Nb3Se2Te4 (P-6m2)

This crystal was built from W3Se2Te4 (P-6m2) by replacing W by Nb.

The geometry is from r2SCAN+rVV10 (VASP, 450 eV cutoff) under symmetry constraints. Single-point runs followed with LDA (GPAW). Values from rev-vdW-DF2 (VASP) and vdW-DF3-opt2 (Quantum ESPRESSO) follow a separate relaxation.

Computing times, on virtual CPUs of a shared Intel Xeon server
Method | k-points | One run
r2SCAN+rVV10 (VASP) | 10×10×2 | not given
rev-vdW-DF2 (VASP) | 10×10×2 | not given
LDA (GPAW) | 10×10×2 | 2.4 min on 2 CPUs
vdW-DF3-opt2 (Quantum ESPRESSO) | 10×10×2 | not given
r2SCAN+SOC (VASP) | 10×10×2 | not given
rSCAN (VASP) | 10×10×2 | not given
One run is the wall time to compute the 9-atom cell from scratch, at fixed geometry with those k-points, plus any analysis of its bands, orbitals and charges, which differs between methods.

vdW-DF3-opt2 is a nonlocal van der Waals functional of the third generation, whose exchange and kernel were fitted together to molecular dimers. The density of states is a broadened average over interpolated bands, and can be 20% or more from the value at the Fermi level itself.

Method | Formation energy (eV/atom) | Volume per atom (Å³) | Density of states at E_F (states/eV per atom)
r2SCAN+rVV10 | −0.644 | 26.45 | 1.00
rev-vdW-DF2 | −0.549 | 25.83 | 1.12
LDA | n/a | n/a | 1.09
vdW-DF3-opt2 | −0.537 | 25.91 | 1.10

It has no band gap in r2SCAN+rVV10, and the states at the Fermi level are mainly Nb d. The hybrid HSE06 in the program VASP has no result, as it failed a test of convergence.

Hexagonal, P-6m2 (No. 187), with a = 3.603 Å, c = 21.177 Å
Se 2g (0, 0, 0.0764)
Te 2i (2/3, 1/3, 0.2295), 2i (2/3, 1/3, 0.4052)
Nb 1e (2/3, 1/3, 0), 2g (0, 0, 0.3174)